Relaxed structures: FeRuPt4Ni4

Biaxial strain was applied to FeRuPt4Ni4 in the (110) plane. Positive strain is tensile. The atoms and the rest of the lattice relaxed, so that the only stress is the imposed one.

FeRuPt4Ni4 (P4mm), spin-polarized, relaxed in PBEsol:
{"group": "P4mm", "cell": {"a": 2.676, "c": 17.809}, "sites": [["Fe", "1a", 0, 0, 0.3967], ["Ni", "1b", 0.5, 0.5, 0.106], ["Ni", "1b", 0.5, 0.5, 0.3087], ["Ni", "1b", 0.5, 0.5, 0.4843], ["Ni", "1b", 0.5, 0.5, 0.9054], ["Pt", "1a", 0, 0, 0.0059], ["Pt", "1a", 0, 0, 0.2061], ["Pt", "1a", 0, 0, 0.5884], ["Pt", "1a", 0, 0, 0.8029], ["Ru", "1b", 0.5, 0.5, 0.6956]]}

FeRuPt4Ni4 (P4mm), -0.75% biaxial strain in the (110) plane, spin-polarized, relaxed in PBEsol:
{"group": "Cmm2", "cell": {"a": 3.756, "b": 3.814, "c": 17.676}, "sites": [["Fe", "2a", 0, 0, 0.3966], ["Ni", "2b", 0, 0.5, 0.1063], ["Ni", "2b", 0, 0.5, 0.309], ["Ni", "2b", 0, 0.5, 0.4837], ["Ni", "2b", 0, 0.5, 0.9056], ["Pt", "2a", 0, 0, 0.0061], ["Pt", "2a", 0, 0, 0.2064], ["Pt", "2a", 0, 0, 0.5878], ["Pt", "2a", 0, 0, 0.8031], ["Ru", "2b", 0, 0.5, 0.6955]]}

FeRuPt4Ni4 (P4mm), -0.75% biaxial strain in the (110) plane, spin-polarized, relaxed in HSE06 (doubtful):
{"group": "Cmm2", "cell": {"a": 3.817, "b": 3.894, "c": 17.818}, "sites": [["Fe", "2a", 0, 0, 0.3968], ["Ni", "2b", 0, 0.5, 0.1081], ["Ni", "2b", 0, 0.5, 0.3103], ["Ni", "2b", 0, 0.5, 0.4833], ["Ni", "2b", 0, 0.5, 0.9054], ["Pt", "2a", 0, 0, 0.0067], ["Pt", "2a", 0, 0, 0.2091], ["Pt", "2a", 0, 0, 0.5859], ["Pt", "2a", 0, 0, 0.801], ["Ru", "2b", 0, 0.5, 0.6933]]}

FeRuPt4Ni4 (P4mm), +0.75% biaxial strain in the (110) plane, spin-polarized, relaxed in PBEsol:
{"group": "Cmm2", "cell": {"a": 3.755, "b": 3.813, "c": 17.943}, "sites": [["Fe", "2a", 0, 0, 0.6032], ["Ni", "2b", 0, 0.5, 0.0947], ["Ni", "2b", 0, 0.5, 0.5152], ["Ni", "2b", 0, 0.5, 0.6916], ["Ni", "2b", 0, 0.5, 0.8942], ["Pt", "2a", 0, 0, 0.1973], ["Pt", "2a", 0, 0, 0.4111], ["Pt", "2a", 0, 0, 0.7942], ["Pt", "2a", 0, 0, 0.9943], ["Ru", "2b", 0, 0.5, 0.3042]]}

FeRuPt4Ni4 (P4mm), +0.75% biaxial strain in the (110) plane, spin-polarized, relaxed in HSE06 (doubtful):
{"group": "Cmm2", "cell": {"a": 3.813, "b": 3.875, "c": 18.088}, "sites": [["Fe", "2a", 0, 0, 0.603], ["Ni", "2b", 0, 0.5, 0.0948], ["Ni", "2b", 0, 0.5, 0.5161], ["Ni", "2b", 0, 0.5, 0.6899], ["Ni", "2b", 0, 0.5, 0.8921], ["Pt", "2a", 0, 0, 0.1995], ["Pt", "2a", 0, 0, 0.4135], ["Pt", "2a", 0, 0, 0.7911], ["Pt", "2a", 0, 0, 0.9935], ["Ru", "2b", 0, 0.5, 0.3065]]}

FeRuPt4Ni4 (P4mm), +1.5% biaxial strain in the (110) plane, spin-polarized, relaxed in PBEsol:
{"group": "Cmm2", "cell": {"a": 3.725, "b": 3.841, "c": 18.076}, "sites": [["Fe", "2a", 0, 0, 0.6031], ["Ni", "2b", 0, 0.5, 0.0949], ["Ni", "2b", 0, 0.5, 0.5147], ["Ni", "2b", 0, 0.5, 0.6919], ["Ni", "2b", 0, 0.5, 0.8944], ["Pt", "2a", 0, 0, 0.1975], ["Pt", "2a", 0, 0, 0.4107], ["Pt", "2a", 0, 0, 0.7944], ["Pt", "2a", 0, 0, 0.9945], ["Ru", "2b", 0, 0.5, 0.3041]]}

FeRuPt4Ni4 (P4mm), +1.5% biaxial strain in the (110) plane, spin-polarized, relaxed in HSE06 (doubtful):
{"group": "Cmm2", "cell": {"a": 3.781, "b": 3.903, "c": 18.222}, "sites": [["Fe", "2a", 0, 0, 0.6029], ["Ni", "2b", 0, 0.5, 0.0948], ["Ni", "2b", 0, 0.5, 0.5158], ["Ni", "2b", 0, 0.5, 0.6902], ["Ni", "2b", 0, 0.5, 0.8922], ["Pt", "2a", 0, 0, 0.1995], ["Pt", "2a", 0, 0, 0.4132], ["Pt", "2a", 0, 0, 0.7913], ["Pt", "2a", 0, 0, 0.9936], ["Ru", "2b", 0, 0.5, 0.3064]]}

FeRuPt4Ni4 (P4mm), +1.5% biaxial strain in the (110) plane, other dimensions held, spin-polarized, relaxed in PBEsol:
{"group": "Cmm2", "cell": {"a": 3.784, "b": 3.841, "c": 18.076}, "sites": [["Fe", "2a", 0, 0, 0.603], ["Ni", "2b", 0, 0.5, 0.0949], ["Ni", "2b", 0, 0.5, 0.5147], ["Ni", "2b", 0, 0.5, 0.6919], ["Ni", "2b", 0, 0.5, 0.8944], ["Pt", "2a", 0, 0, 0.1977], ["Pt", "2a", 0, 0, 0.4104], ["Pt", "2a", 0, 0, 0.7945], ["Pt", "2a", 0, 0, 0.9945], ["Ru", "2b", 0, 0.5, 0.304]]}

FeRuPt4Ni4 (P4mm), +1.5% biaxial strain in the (110) plane, other dimensions held, spin-polarized, relaxed in HSE06 (doubtful):
{"group": "Cmm2", "cell": {"a": 3.846, "b": 3.903, "c": 18.222}, "sites": [["Fe", "2a", 0, 0, 0.6034], ["Ni", "2b", 0, 0.5, 0.0939], ["Ni", "2b", 0, 0.5, 0.5169], ["Ni", "2b", 0, 0.5, 0.6907], ["Ni", "2b", 0, 0.5, 0.8919], ["Pt", "2a", 0, 0, 0.1968], ["Pt", "2a", 0, 0, 0.4159], ["Pt", "2a", 0, 0, 0.791], ["Pt", "2a", 0, 0, 0.9929], ["Ru", "2b", 0, 0.5, 0.3067]]}
